Relaxed structures: CrCo3

In CrCo3, one Cr atom in 8 was replaced by Mn, Nb or W. All runs used one cell of 32 atoms, in which the atoms and the lattice relaxed.

CrCo3 (Pm-3m), spin-polarized, relaxed in PBEsol:
{"group": "Pm-3m", "cell": {"a": 3.445}, "sites": [["Co", "3c", 0, 0.5, 0.5], ["Cr", "1a", 0, 0, 0]]}

Mn substituting for Cr in CrCo3 (Pm-3m), 1 in 8, spin-polarized, relaxed in PBEsol:
{"group": "Pm-3m", "cell": {"a": 6.886}, "sites": [["Co", "12i", 0, 0.2508, 0.2508], ["Co", "12j", 0.2502, 0.2502, 0.5], ["Cr", "1b", 0.5, 0.5, 0.5], ["Cr", "3c", 0, 0.5, 0.5], ["Cr", "3d", 0, 0, 0.5], ["Mn", "1a", 0, 0, 0]]}

Mn substituting for Cr in CrCo3 (Pm-3m), 1 in 8, spin-polarized, relaxed in r2SCAN (doubtful):
{"group": "Pm-3m", "cell": {"a": 7.194}, "sites": [["Co", "12i", 0, 0.2497, 0.2497], ["Co", "12j", 0.2499, 0.2499, 0.5], ["Cr", "1b", 0.5, 0.5, 0.5], ["Cr", "3c", 0, 0.5, 0.5], ["Cr", "3d", 0, 0, 0.5], ["Mn", "1a", 0, 0, 0]]}

Nb substituting for Cr in CrCo3 (Pm-3m), 1 in 8, spin-polarized, relaxed in PBEsol:
{"group": "Pm-3m", "cell": {"a": 6.921}, "sites": [["Co", "12i", 0, 0.2571, 0.2571], ["Co", "12j", 0.2508, 0.2508, 0.5], ["Cr", "1b", 0.5, 0.5, 0.5], ["Cr", "3c", 0, 0.5, 0.5], ["Cr", "3d", 0, 0, 0.5], ["Nb", "1a", 0, 0, 0]]}

Nb substituting for Cr in CrCo3 (Pm-3m), 1 in 8, spin-polarized, relaxed in r2SCAN (doubtful):
{"group": "Pm-3m", "cell": {"a": 7.205}, "sites": [["Co", "12i", 0, 0.2542, 0.2542], ["Co", "12j", 0.2508, 0.2508, 0.5], ["Cr", "1b", 0.5, 0.5, 0.5], ["Cr", "3c", 0, 0.5, 0.5], ["Cr", "3d", 0, 0, 0.5], ["Nb", "1a", 0, 0, 0]]}

W substituting for Cr in CrCo3 (Pm-3m), 1 in 8, spin-polarized, relaxed in PBEsol:
{"group": "Pm-3m", "cell": {"a": 6.917}, "sites": [["Co", "12i", 0, 0.2543, 0.2543], ["Co", "12j", 0.2503, 0.2503, 0.5], ["Cr", "1b", 0.5, 0.5, 0.5], ["Cr", "3c", 0, 0.5, 0.5], ["Cr", "3d", 0, 0, 0.5], ["W", "1a", 0, 0, 0]]}

W substituting for Cr in CrCo3 (Pm-3m), 1 in 8, spin-polarized, relaxed in r2SCAN (doubtful):
{"group": "Pm-3m", "cell": {"a": 7.032}, "sites": [["Co", "12i", 0, 0.2534, 0.2534], ["Co", "12j", 0.2514, 0.2514, 0.5], ["Cr", "1b", 0.5, 0.5, 0.5], ["Cr", "3c", 0, 0.5, 0.5], ["Cr", "3d", 0, 0, 0.5], ["W", "1a", 0, 0, 0]]}
